Relaxed structures: Ti2Co4CuRh

In Ti2Co4CuRh at 10 GPa, every Rh atom was replaced by Al, Ni or Ag. Each began in the structure of Ti2Co4CuRh, and the atoms and the lattice relaxed at 10 GPa within its symmetry.

Ti2Co4AlCu (P4/mmm), at 10 GPa, relaxed in PBEsol:
{"group": "P4/mmm", "cell": {"a": 3.836, "c": 12.095}, "sites": [["Al", "2h", 0.5, 0.5, 0.125], ["Co", "2e", 0, 0.5, 0.5], ["Co", "2f", 0, 0.5, 0], ["Co", "4i", 0, 0.5, 0.2451], ["Cu", "2h", 0.5, 0.5, 0.374], ["Ti", "2g", 0, 0, 0.1264], ["Ti", "2g", 0, 0, 0.3764]]}

Ti2Co4AlCu (P4/mmm), at 10 GPa, relaxed in r2SCAN:
{"group": "P4/mmm", "cell": {"a": 3.861, "c": 12.071}, "sites": [["Al", "2h", 0.5, 0.5, 0.125], ["Co", "2e", 0, 0.5, 0.5], ["Co", "2f", 0, 0.5, 0], ["Co", "4i", 0, 0.5, 0.2445], ["Cu", "2h", 0.5, 0.5, 0.374], ["Ti", "2g", 0, 0, 0.1264], ["Ti", "2g", 0, 0, 0.3764]]}

Ti2Co4AlCu (P4/mmm), at 10 GPa, relaxed in HSE06:
{"group": "P4/mmm", "cell": {"a": 3.872, "c": 11.919}, "sites": [["Al", "2h", 0.5, 0.5, 0.1255], ["Co", "2e", 0, 0.5, 0.5], ["Co", "2f", 0, 0.5, 0], ["Co", "4i", 0, 0.5, 0.2427], ["Cu", "2h", 0.5, 0.5, 0.3736], ["Ti", "2g", 0, 0, 0.1267], ["Ti", "2g", 0, 0, 0.3773]]}

Ti2Co4CuNi (P4/mmm), at 10 GPa, spin-polarized, relaxed in PBEsol:
{"group": "P4/mmm", "cell": {"a": 3.564, "c": 13.591}, "sites": [["Co", "2e", 0, 0.5, 0.5], ["Co", "2f", 0, 0.5, 0], ["Co", "4i", 0, 0.5, 0.2504], ["Cu", "2h", 0.5, 0.5, 0.3758], ["Ni", "2h", 0.5, 0.5, 0.1261], ["Ti", "2g", 0, 0, 0.1245], ["Ti", "2g", 0, 0, 0.3745]]}

Ti2Co4CuNi (P4/mmm), at 10 GPa, spin-polarized, relaxed in r2SCAN (doubtful):
{"group": "P4/mmm", "cell": {"a": 3.566, "c": 13.903}, "sites": [["Co", "2e", 0, 0.5, 0.5], ["Co", "2f", 0, 0.5, 0], ["Co", "4i", 0, 0.5, 0.2508], ["Cu", "2h", 0.5, 0.5, 0.3761], ["Ni", "2h", 0.5, 0.5, 0.1263], ["Ti", "2g", 0, 0, 0.124], ["Ti", "2g", 0, 0, 0.374]]}

Ti2Co4CuAg (P4/mmm), at 10 GPa, spin-polarized, relaxed in PBEsol:
{"group": "P4/mmm", "cell": {"a": 3.712, "c": 13.341}, "sites": [["Ag", "2h", 0.5, 0.5, 0.1301], ["Co", "2e", 0, 0.5, 0.5], ["Co", "2f", 0, 0.5, 0], ["Co", "4i", 0, 0.5, 0.2605], ["Cu", "2h", 0.5, 0.5, 0.3802], ["Ti", "2g", 0, 0, 0.1305], ["Ti", "2g", 0, 0, 0.3801]]}

Ti2Co4CuAg (P4/mmm), at 10 GPa, spin-polarized, relaxed in r2SCAN (doubtful):
{"group": "P4/mmm", "cell": {"a": 3.741, "c": 13.452}, "sites": [["Ag", "2h", 0.5, 0.5, 0.1308], ["Co", "2e", 0, 0.5, 0.5], ["Co", "2f", 0, 0.5, 0], ["Co", "4i", 0, 0.5, 0.2614], ["Cu", "2h", 0.5, 0.5, 0.3808], ["Ti", "2g", 0, 0, 0.1329], ["Ti", "2g", 0, 0, 0.3808]]}
